Triclinic ZnFeF5 from first principles

The starting structure is Materials Project mp-1387950.

Method
VASP relaxed the atoms and the lattice in PBE+U, with PBE PAW potentials (F, Fe_pv, Zn), a 520 eV cutoff, Gaussian smearing of 0.05 eV, U = 5.3 eV on Fe d and 5×3×2 k-points along the computed cell's own vectors. r2SCAN was run once at that geometry, with no U, from the same starting spins. The spins are collinear and spin–orbit coupling is left out, so no moment has an orbital part. An atom's moment is the part within a sphere round it, so the atoms' moments needn't add up to the cell's. In a test, such moments on V to Ni lay typically 0.2 to 0.4 μB from measured ordered moments. In a test, a search of spin orders like the one below ended with antiparallel spins for three in four known antiferromagnets, and with parallel ones for seven in eight ferromagnets.

Computing times, on virtual CPUs of a shared Intel Xeon server
Method | k-points | Work | Runs | Total CPU time
PBE+U (VASP) | 5×3×2 | 1 cell of 28 atoms, relaxed | 20 | 15 h
r2SCAN (VASP) | 5×3×2 | 1 cell of 28 atoms, fixed geometry | 1 | 2 h
A total includes any relaxation, mostly from another method's geometry, and further runs for band edges, spin states, other properties or references, whose cells and meshes can differ.

The PBE+U formation energy is against the pure elements, each relaxed by the same method but with no U on Fe. It includes the fitted corrections of Wang et al. (2021) that the Materials Project uses: −0.462 eV for each F and −2.256 eV for each Fe. In a test on known compounds, such values lay typically 0.05 eV per atom from measured enthalpies, and over 0.18 in one case of ten. It doesn't show whether the crystal is stable against other compounds.

Structure
The crystal is triclinic (P-1). Its 28-atom cell in JSON:
{"lattice_angstrom": [[-4.3048, 3.4114, 0.1955], [-0.8893, 3.0343, -6.6807], [-8.3533, -6.4885, -0.2114]], "species": ["F", "F", "F", "F", "F", "F", "F", "F", "F", "F", "F", "F", "F", "F", "F", "F", "F", "F", "F", "F", "Fe", "Fe", "Fe", "Fe", "Zn", "Zn", "Zn", "Zn"], "fractional": [[0.3055, 0.7519, 0.9702], [0.6945, 0.2481, 0.5298], [0.6184, 0.6282, 0.6328], [0.8265, 0.8569, 0.9079], [0.8094, 0.9552, 0.6643], [0.1864, 0.5182, 0.6493], [0.1906, 0.0448, 0.8357], [0.8136, 0.4818, 0.8507], [0.1735, 0.1431, 0.5921], [0.3816, 0.3718, 0.8672], [0.3055, 0.7519, 0.4702], [0.6945, 0.2481, 0.0298], [0.6184, 0.6282, 0.1328], [0.8265, 0.8569, 0.4079], [0.8094, 0.9552, 0.1643], [0.1864, 0.5182, 0.1493], [0.1906, 0.0448, 0.3357], [0.8136, 0.4818, 0.3507], [0.1735, 0.1431, 0.0921], [0.3816, 0.3718, 0.3672], [0.0, 0.0, 0.0], [0.5, 0.5, 0.0], [0.0, 0.0, 0.5], [0.5, 0.5, 0.5], [0.1917, 0.2749, 0.7579], [0.8083, 0.7251, 0.7421], [0.1917, 0.2749, 0.2579], [0.8083, 0.7251, 0.2421]]}

Spin moments in μB, in the same order of atoms:
PBE+U: −0.01 0.01 0.08 0.07 −0.08 0.06 0.08 −0.06 −0.07 −0.08 0.01 −0.01 −0.08 −0.07 0.08 −0.06 −0.08 0.06 0.07 0.08 4.42 −4.43 −4.42 4.43 −0.01 0.01 0.01 −0.01
r2SCAN: −0.02 0.02 0.10 0.09 −0.10 0.08 0.10 −0.08 −0.09 −0.10 0.02 −0.02 −0.10 −0.09 0.10 −0.08 −0.10 0.08 0.09 0.10 4.28 −4.28 −4.28 4.28 −0.01 0.01 0.01 −0.01

Results
Property | Method and value
Net spin moment of the 28-atom cell | PBE+U gives 0.00 μB, r2SCAN gives 0.00 μB
Formation energy | PBE+U gives −2.607 eV/atom
Volume | PBE+U gives 13.76 Å³ per atom

In PBE+U the state given has antiparallel spins that cancel, and a gap at the computed k-points. Its spins started with sizes of 5 μB on Fe. The cell was doubled to hold this order. The crystal was first relaxed from a start with parallel spins, and two other patterns of signs were then tried at that geometry. The lower lay 41 meV per atom of Fe below the first state, so it was relaxed in its turn and is the one given. The first had parallel spins, with a net moment of 20.00 μB for this cell. An order that wasn't tried may lie lower. The relaxation kept the symmetry of the atoms and their starting spins. Any distortions of under 0.02 Å were then averaged out. The crystal started in the space group C2/c and ended in P-1. That change may belong to this one state at 0 K, and need not be seen in a sample.